Crystal record: YGaSc4Al4N10 (C2)

This crystal was derived from YSc2In2N5 (Imm2; itself made from ScN by substitution) by rearranging the Y and In atoms into a pattern of space group C2/m, then replacing In by Al, then replacing 50% of the Y by Ga in an ordered pattern.

Structure relaxed by r2SCAN in the program VASP. Also run on that structure: the hybrid PBE0 (VASP). Relaxed separately: PBEsol (VASP).

Computing times, on virtual CPUs of a shared Intel Xeon server
Method | k-points | One run
r2SCAN (VASP) | 4×4×4 | 3.4 min on 4 CPUs
PBEsol (VASP) | 4×4×4 | 3.1 min on 2 CPUs
PBE0 (VASP) | 2×2×2 | 8.3 min on 4 CPUs
One run is the wall time to compute the 20-atom cell from scratch, at fixed geometry with those k-points, plus any analysis of its bands, orbitals and charges, which differs between methods.

data_YGaSc4Al4N10
_symmetry_space_group_name_H-M 'C2'
_symmetry_Int_Tables_number 5
_cell_length_a 5.362
_cell_length_b 15.335
_cell_length_c 5.361
_cell_angle_alpha 90
_cell_angle_beta 110.06
_cell_angle_gamma 90
loop_
_atom_site_label
_atom_site_fract_x
_atom_site_fract_y
_atom_site_fract_z
N1 0.2304 0.1976 0.7294
N2 0.2401 0.4058 0.7416
N3 0.2488 0.1146 0.2495
N4 0.2338 0.2974 0.2658
N5 0.2441 0.0106 0.7457
Sc1 0 0.0109 0
Sc2 0 0.511 0.5
Sc3 0 0.9052 0.5
Sc4 0 0.4043 0
Ga1 0 0.6032 0
Al1 0 0.1092 0.5
Al2 0 0.7023 0.5
Al3 0 0.2022 0
Y1 0 0.7964 0
Al4 0 0.301 0.5

Property | Method and value
Band gap (eV) | r2SCAN gives 1.43, PBE0 gives 2.87, PBEsol gives 0.95
Formation energy (eV/atom) | r2SCAN gives −1.577, PBEsol gives −1.489
Volume per atom (Å³) | r2SCAN gives 10.35, PBEsol gives 10.24
Harmonic-mean electron mass (m_e) | r2SCAN gives 0.467, PBEsol gives 0.430

In r2SCAN the gap is indirect; the valence edge is mainly N p; the conduction edge is mainly Sc d. SCAN in the program GPAW has no result, as it didn't converge within the allowed steps.

At 0 K, the machine-learned potential PET-MAD-S 1.6+D3(BJ) finds no imaginary vibration in a supercell of 80 atoms.